GdNb2Pd8Cu (I4/mmm)

The starting structure is that of ZrNb2Pd9 (I4/mmm), with Zr replaced by Gd, and the Pd on one of its sites replaced by Cu.

Method
VASP relaxed the atoms and the lattice in PBE+U, with PBE PAW potentials (Cu, Nb_pv, Pd, Gd), a 520 eV cutoff, Gaussian smearing of 0.1 eV, U = 6 eV on Gd f and 7×7×1 k-points along the computed cell's own vectors. The spins are collinear and spin–orbit coupling is left out, so no moment has an orbital part. An atom's moment is the part within a sphere round it, so the atoms' moments needn't add up to the cell's. In a test, a search of spin orders like the one below ended with antiparallel spins for three in four known antiferromagnets, and with parallel ones for seven in eight ferromagnets.

Computing times, on virtual CPUs of a shared Intel Xeon server
Method | k-points | Work | Runs | Total CPU time
PBE+U (VASP) | 7×7×1 | 1 cell of 24 atoms, relaxed | 8 | 33 h
A total includes any relaxation, mostly from another method's geometry, and further runs for band edges, spin states, other properties or references, whose cells and meshes can differ.

The PBE+U formation energy is against the pure elements, each relaxed by the same method, and has no fitted corrections. In a test on known compounds, such values lay typically 0.05 eV per atom from measured enthalpies, and over 0.18 in one case of ten. It doesn't show whether the crystal is stable against other compounds.

Results
Net spin moment of the 24-atom cell: PBE+U gives 0.00 μB
Formation energy: PBE+U gives −0.453 eV/atom
Volume: PBE+U gives 16.29 Å³ per atom

In PBE+U the state given has antiparallel spins that cancel, and no gap or one of under 0.1 eV. Its spins started with sizes of 7 μB on Gd. The cell was doubled to hold this order. The crystal was first relaxed from a start with parallel spins, and two other patterns of signs were then tried at that geometry. The lower lay 3 meV per atom of Gd below the first state, so it was relaxed in its turn and is the one given. The first had parallel spins, with a net moment of 14.44 μB for this cell. So small a difference leaves the true order open. The relaxation kept the symmetry of the atoms and their starting spins. Any distortions of under 0.02 Å were then averaged out.

Structure
The crystal is tetragonal (I4/mmm). Its 24-atom cell in POSCAR format:
GdNb2Pd8Cu
1.0
4.008 0 0
0 4.008 0
0 0 24.3331
Cu Nb Pd Gd
2 4 16 2
Direct
0.5 0.5 0
0 0 0.5
0 0 0.6682
0.5 0.5 0.8318
0.5 0.5 0.1682
0 0 0.3318
0.5 0 0.5886
0 0.5 0.75
0.5 0 0.9114
0 0.5 0.5886
0.5 0 0.75
0 0.5 0.9114
0.5 0.5 0.6692
0 0 0.8308
0 0.5 0.0886
0.5 0 0.25
0 0.5 0.4114
0.5 0 0.0886
0 0.5 0.25
0.5 0 0.4114
0 0 0.1692
0.5 0.5 0.3308
0 0 0
0.5 0.5 0.5

Spin moments in μB, in the same order of atoms:
PBE+U: 0.00 0.00 −0.02 0.02 0.02 −0.02 0.01 0.00 −0.01 0.01 0.00 −0.01 −0.01 0.01 −0.01 0.00 0.01 −0.01 0.00 0.01 0.01 −0.01 6.91 −6.91